IrNi2CuPtAl5 (Cm)

This crystal was built from IrNi2Cu2Al5 (Cm; itself made from AlCu by substitution) by replacing 50% of the Cu by Pt in an ordered pattern.

The geometry is from PBEsol (VASP, 500 eV cutoff) under symmetry constraints. Values from the machine-learned potential MACE-MPA-0 follow a separate relaxation.

Computing times, on virtual CPUs of a shared server
Method | k-points | One run
PBEsol (VASP) | 8×8×8 | not given
r2SCAN (GPAW) | 8×8×8 | 22 min on 8 CPUs
MACE-MPA-0 | n/a | under 1 s on 1 CPU
One run is the wall time to compute the 10-atom cell from scratch, at fixed geometry with those k-points, plus any analysis of its bands, orbitals and charges, which differs between methods.

The density of states is a broadened average over interpolated bands, and can be 20% or more from the value at the Fermi level itself. The properties listed below are for a state with no moment on Ni. The k-mesh alone can make changes of about 3% in the density of states, so its trend here is hardly resolved.

Property | PBEsol | MACE-MPA-0
Formation energy (eV/atom) | −0.633 | −0.623
Volume per atom (Å³) | 13.93 | 14.41
Bulk modulus (GPa) | n/a | 140
Density of states within 0.4 eV of E_F (states/eV per atom) | 0.35 | n/a

It has no band gap in PBEsol.

At 0 K, MACE-MPA-0 finds no imaginary vibration in a supercell of 80 atoms.

{"space_group": "Cm (No. 8)", "abc_angstrom": [11.864, 4.02, 6.903], "angles": [90, 122.2, 90], "sites": [["Al", "2a", 0.4974, 0, 0.4884], ["Al", "2a", 0.1496, 0, 0.8472], ["Al", "2a", 0.8397, 0, 0.1459], ["Al", "2a", 0.3731, 0, 0.75], ["Al", "2a", 0.6364, 0, 0.2615], ["Ni", "2a", 0.2559, 0, 0.26], ["Ni", "2a", 0.1132, 0, 0.4619], ["Pt", "2a", 0.9989, 0, 0.0168], ["Cu", "2a", 0.7394, 0, 0.7187], ["Ir", "2a", 0.8963, 0, 0.5496]]}